Crystal record: Rb4Cd4O2SeS3 (P1)

Rb4Cd4O2SeS3 was built from Rb2Cd2OSe2 (C2/m) by replacing 75% of the Se by S in an ordered pattern.

How was it computed?
Structure relaxed by HSE06 in the program VASP. Relaxed separately: r2SCAN (VASP) and the machine-learned potential MACE-MPA-0.

Computing times, on virtual CPUs of a shared AMD EPYC server
Method | k-points | One run
HSE06 (VASP) | 2×2×2 | 9 min on 16 CPUs
r2SCAN (VASP) | 5×4×4 | 3.5 min on 16 CPUs
MACE-MPA-0 | n/a | under 1 s on 1 CPU
One run is the wall time to compute the 14-atom cell from scratch, at fixed geometry with those k-points, plus any analysis of its bands, orbitals and charges, which differs between methods. Semilocal runs correct the energies, forces and stresses of HSE06 (VASP) for a coarse k-mesh, and a single run's time leaves them out.

The formation energy's elemental references include the S8 molecule. The HSE06 k-mesh is coarse, which can put its gap about 0.1 eV off.

Where are the atoms?
The crystal is triclinic (P1). Its primitive cell in POSCAR format:
Rb4Cd4O2SeS3
1.0
6.5689 -2.1088 0.0077
2.4849 2.1058 6.6526
0.0004 -8.4338 0.0032
O S Se Rb Cd
2 3 1 4 4
Direct
0 0.9988 0.0014
0.0009 0.9968 0.4972
0.6432 0.7428 0.2749
0.6458 0.7438 0.7747
0.3583 0.2546 0.2238
0.3518 0.2707 0.7295
0.1957 0.6962 0.1281
0.1972 0.7009 0.6237
0.8002 0.3031 0.8769
0.8031 0.3049 0.3742
0.2869 0.0718 0.9506
0.2853 0.0743 0.4426
0.7159 0.921 0.052
0.7156 0.9204 0.5505

What is known of its stability?
At 0 K, MACE-MPA-0 finds no imaginary vibration in a supercell of 28 atoms.

What does the calculation predict?
Band gap (eV): HSE06 gives 2.63, r2SCAN gives 2.01
Formation energy (eV/atom): HSE06 gives −1.061, r2SCAN gives −1.184, MACE-MPA-0 gives −1.039
Volume per atom (Å³): HSE06 gives 26.32, r2SCAN gives 25.92, MACE-MPA-0 gives 26.89
Bulk modulus (GPa): MACE-MPA-0 gives 23

In HSE06 the gap is direct in this ordered cell; the valence edge is mainly S p and O p.